Computed properties of Sr2ZrRuO6 (P4/mcc)

Sr2ZrRuO6 was built from Sr2ZrRuO6 (I4/m; itself made from SrRuO3 by substitution) by rearranging the Zr and Ru atoms into a pattern of space group P4/mcc.

LDA: plane-wave DFT (VASP), gave the structure
MACE-MPA-0: machine-learned potential, relaxed for itself

Computing times, on virtual CPUs of a shared server
Method | k-points | One run
LDA (VASP) | 6×6×4 | 3.6 min on 12 CPUs
MS2 (VASP) | 6×6×4 | 27 min on 16 CPUs
MACE-MPA-0 | n/a | under 1 s on 1 CPU
One run is the wall time to compute the 20-atom cell from scratch, at fixed geometry with those k-points, plus any analysis of its bands, orbitals and charges, which differs between methods.

A machine-learned potential finds that this structure, once disturbed, distorts and gains at least 8 meV per atom. The density of states is a broadened average over interpolated bands, and can be 20% or more from the value at the Fermi level itself. LDA often misses the gap of magnetic compounds like this one. Bulk Sr2ZrRuO6 (P4/mcc order) was computed with parallel spins. At its relaxed geometry under LDA, one antiparallel start ends about 60 meV per magnetic atom higher, and no other order was tried.

The crystal is tetragonal (P4/mcc). Its primitive cell in extended XYZ format, in Å:
20
Lattice="0 5.6041 0 5.6041 0 0 0 0 -7.9711" pbc="T T T"
O 1.63 4.438 -3.986
O 4.368 1.699 0
O 1.166 1.699 -3.986
O 3.905 4.438 0
O 1.63 1.236 0
O 4.368 3.975 -3.986
O 1.166 3.975 0
O 3.905 1.236 -3.986
O 5.569 0.035 -5.978
O 2.767 2.837 -1.993
O 5.569 0.035 -1.993
O 2.767 2.837 -5.978
Sr 5.569 2.837 -5.978
Sr 2.767 0.035 -1.993
Sr 2.767 0.035 -5.978
Sr 5.569 2.837 -1.993
Zr 5.569 0.035 0
Zr 5.569 0.035 -3.986
Ru 2.767 2.837 -3.986
Ru 2.767 2.837 0

Formation energy (eV/atom): LDA gives −2.946, MACE-MPA-0 gives −2.647
Volume per atom (Å³): LDA gives 12.52, MACE-MPA-0 gives 13.57
Density of states within 0.4 eV of E_F (states/eV per atom): LDA gives 0.43

It has no band gap in LDA, and the states at the Fermi level are mainly Ru d and O p. MS2 in the program VASP disagrees on the density of states within 0.4 eV of E_F, giving 0.18 states/eV per atom.

At 0 K, MACE-MPA-0 finds it unstable, with imaginary vibration at the zone centre (down to 98i cm⁻¹). In LDA another ordering, of space group I4/m, lies 26 meV/atom lower.